MnPtAgSn (F-43m)

This crystal was modelled from MnCoAgGe (F-43m; itself made from MnPd2Ge by substitution) by replacing Co by Pt, then replacing Ge by Sn.

Method
PBEsol: plane-wave DFT (GPAW), gave the structure
MACE-MPA-0: machine-learned potential, relaxed for itself
r2SCAN+rVV10: meta-GGA DFT (VASP), at the PBEsol geometry

Computing times, on virtual CPUs of a shared server
Method | k-points | One run
PBEsol (GPAW) | 11×11×11 | 2 min on 2 CPUs
r2SCAN+rVV10 (VASP) | 11×11×11 | not given
MACE-MPA-0 | n/a | under 1 s on 1 CPU
One run is the wall time to compute the 4-atom cell from scratch, at fixed geometry with those k-points, plus any analysis of its bands, orbitals and charges, which differs between methods.

A machine-learned potential finds that this structure, once disturbed, distorts and gains at least 6 meV per atom. The density of states is a broadened average over interpolated bands, and can be 20% or more from the value at the Fermi level itself. The formation energy's elemental references include antiferromagnetic fcc Mn. The Fermi velocity is from interpolated bands, which at times puts it 10 to 20% too low. Bulk MnPtAgSn was computed with parallel spins. At its relaxed geometry under PBEsol, one antiparallel start ends about 50 meV per magnetic atom higher, and no other order was tried.

Structure
The crystal is cubic (F-43m). Its primitive cell in POSCAR format:
MnPtAgSn
1.0
0 3.2141 3.2141
3.2141 0 3.2141
3.2141 3.2141 0
Mn Pt Sn Ag
1 1 1 1
Direct
0.5 0.5 0.5
0.25 0.25 0.25
0 0 0
0.75 0.75 0.75

Properties
Formation energy (eV/atom): PBEsol gives −0.099, MACE-MPA-0 gives −0.162
Spin moment per atom (μB): PBEsol gives 1.00, r2SCAN+rVV10 gives 1.07
Volume per atom (Å³): PBEsol gives 16.60, MACE-MPA-0 gives 17.41
Density of states at E_F (states/eV per atom): PBEsol gives 0.38, r2SCAN+rVV10 gives 0.32
Mean Fermi velocity (10⁵ m/s): PBEsol gives 6.3, r2SCAN+rVV10 gives 7.5

It has no band gap in PBEsol, and the states at the Fermi level are mainly Mn d and Pt d.

Stability
At 0 K, MACE-MPA-0 finds almost no stiffness against one strain.